Relaxed structures: Rh2Ni3

In Rh2Ni3, every Rh atom was replaced by Co, Ru or Pt. Each began in the structure of Rh2Ni3, and the atoms and the lattice relaxed within its symmetry.

Co2Ni3 (Immm), spin-polarized, relaxed in PBEsol (VASP):
{"group": "Immm", "cell": {"a": 2.434, "b": 3.498, "c": 12.182}, "sites": [["Co", "4i", 0, 0, 0.3998], ["Ni", "2a", 0, 0, 0], ["Ni", "4i", 0, 0, 0.1988]]}

Pt2Ni3 (Immm), spin-polarized, relaxed in PBEsol (VASP):
{"group": "Immm", "cell": {"a": 2.656, "b": 3.56, "c": 13.089}, "sites": [["Ni", "2a", 0, 0, 0], ["Ni", "4i", 0, 0, 0.2033], ["Pt", "4i", 0, 0, 0.3966]]}

Co2Ni3 (Immm), held on the lattice of Rh2Ni3, spin-polarized, relaxed in PBEsol (VASP):
{"group": "Immm", "cell": {"a": 2.601, "b": 3.51, "c": 12.81}, "sites": [["Co", "4i", 0, 0, 0.3997], ["Ni", "2a", 0, 0, 0], ["Ni", "4i", 0, 0, 0.1979]]}
